Computed properties of CaPb2Br5Cl (Cm)

This crystal was modelled from CaPb2Br6 (C2/m) by replacing 16.7% of the Br by Cl in an ordered pattern.

We optimised the atoms and lattice with plane-wave r2SCAN+rVV10 in our DFT code, keeping the symmetry. We then ran the hybrid HSE06 (VASP) on the result. For comparison we relaxed it with rVV10 (our DFT code).

Computing times, on virtual CPUs of a shared AMD EPYC server
Method | k-points | One run
r2SCAN+rVV10 (our DFT code) | 6×3×6 | 1.8 min on 1 CPU
rVV10 (our DFT code) | 6×3×6 | 69 s on 1 CPU
r2SCAN (VASP) | 6×3×6 | not given
TASK (VASP) | 6×3×6 | not given
r2SCAN50 (VASP) | 3×2×3 | not given
HSE06 (VASP) | 3×2×3 | not given
One run is the wall time to compute the 9-atom cell from scratch, at fixed geometry with those k-points, plus any analysis of its bands, orbitals and charges, which differs between methods.

Spin-orbit coupling is left out of the properties listed below, though the crystal holds Pb. The formation energy's elemental references include the Br2 molecule.

The crystal is monoclinic (Cm). Its primitive cell in POSCAR format:
CaPb2Br5Cl
1.0
0 4.3552 0
-0.5794 0 7.7879
8.5042 -2.1776 0.7821
Ca Cl Br Pb
1 1 5 2
Direct
0.0056 0.9916 0.0111
0.1633 0.0081 0.3267
0.837 0.0066 0.674
0.1524 0.5246 0.3048
0.845 0.4794 0.69
0.4881 0.7478 0.9762
0.5115 0.2402 0.0231
0.3118 0.7288 0.6236
0.6853 0.273 0.3705

Property | r2SCAN+rVV10 | HSE06 | rVV10
Band gap (eV) | 3.64 | 4.20 | 3.02
Formation energy (eV/atom) | −1.706 | n/a | −1.613
Volume per atom (Å³) | 32.27 | n/a | 32.86
Bulk modulus (GPa) | n/a | n/a | 23

In r2SCAN+rVV10 the gap is indirect; the valence edge is mainly Br p; the conduction edge is mainly Pb p. r2SCAN50 typically makes a semiconductor's gap 2.2 eV too wide. The hybrid r2SCAN50 in the program VASP disagrees on the band gap, giving 6.56 eV.

At 0 K, r2SCAN+rVV10 finds no imaginary vibration at the zone centre. Its r2SCAN+rVV10 energy of mixing from CaPb2Br6 and CaPb2Cl6 in the C2/m structure is −3 meV/atom.